Relaxed structures: Co2Ni3Si10

Biaxial strain was applied to Co2Ni3Si10 in the (001) plane. Positive strain is tensile. Indices refer to the conventional cell of the ordered crystal (C2/m). On the cubic axes of the simpler crystal in which Co and Ni aren't told apart, (001) is of the type {311}. The atoms and the rest of the lattice relaxed, so that the only stress is the imposed one.

Co2Ni3Si10 (C2/m), -2% biaxial strain in the (001) plane, relaxed in PBE (VASP):
{"group": "C2/m", "cell": {"a": 12.385, "b": 3.732, "c": 9.366, "beta": 117.86}, "sites": [["Co", "4i", 0.1992, 0.5, 0.7978], ["Ni", "2b", 0, 0.5, 0], ["Ni", "4i", 0.0998, 0, 0.3982], ["Si", "4i", 0.0019, 0.5, 0.7529], ["Si", "4i", 0.1015, 0, 0.1497], ["Si", "4i", 0.1019, 0, 0.6509], ["Si", "4i", 0.199, 0.5, 0.5518], ["Si", "4i", 0.2034, 0.5, 0.0497]]}

Co2Ni3Si10 (C2/m), -1% biaxial strain in the (001) plane, relaxed in PBE (VASP):
{"group": "C2/m", "cell": {"a": 12.511, "b": 3.77, "c": 9.355, "beta": 118.78}, "sites": [["Co", "4i", 0.1991, 0.5, 0.7976], ["Ni", "2b", 0, 0.5, 0], ["Ni", "4i", 0.0999, 0, 0.398], ["Si", "4i", 0.0023, 0.5, 0.7527], ["Si", "4i", 0.1013, 0, 0.6507], ["Si", "4i", 0.1019, 0, 0.1494], ["Si", "4i", 0.1991, 0.5, 0.5515], ["Si", "4i", 0.2033, 0.5, 0.0499]]}

Co2Ni3Si10 (C2/m), +1% biaxial strain in the (001) plane, relaxed in PBE (VASP):
{"group": "C2/m", "cell": {"a": 12.764, "b": 3.846, "c": 9.332, "beta": 120.33}, "sites": [["Co", "4i", 0.1988, 0.5, 0.7973], ["Ni", "2b", 0, 0.5, 0], ["Ni", "4i", 0.1001, 0, 0.3975], ["Si", "4i", 0.0029, 0.5, 0.7518], ["Si", "4i", 0.1004, 0, 0.6507], ["Si", "4i", 0.1027, 0, 0.1483], ["Si", "4i", 0.1994, 0.5, 0.5504], ["Si", "4i", 0.2029, 0.5, 0.0505]]}

Co2Ni3Si10 (C2/m), +2% biaxial strain in the (001) plane, relaxed in PBE (VASP):
{"group": "C2/m", "cell": {"a": 12.89, "b": 3.884, "c": 9.317, "beta": 121.03}, "sites": [["Co", "4i", 0.1987, 0.5, 0.7971], ["Ni", "2b", 0, 0.5, 0], ["Ni", "4i", 0.1001, 0, 0.3973], ["Si", "4i", 0.0033, 0.5, 0.7512], ["Si", "4i", 0.0999, 0, 0.6509], ["Si", "4i", 0.1032, 0, 0.1476], ["Si", "4i", 0.1996, 0.5, 0.5498], ["Si", "4i", 0.2027, 0.5, 0.051]]}

Co2Ni3Si10 (C2/m), +2% biaxial strain in the (001) plane, other dimensions held, relaxed in PBE (VASP):
{"group": "C2/m", "cell": {"a": 12.89, "b": 3.884, "c": 9.39, "beta": 120.06}, "sites": [["Co", "4i", 0.1988, 0.5, 0.7974], ["Ni", "2b", 0, 0.5, 0], ["Ni", "4i", 0.1, 0, 0.3976], ["Si", "4i", 0.0031, 0.5, 0.7515], ["Si", "4i", 0.1005, 0, 0.6513], ["Si", "4i", 0.1028, 0, 0.148], ["Si", "4i", 0.1995, 0.5, 0.5502], ["Si", "4i", 0.203, 0.5, 0.0509]]}
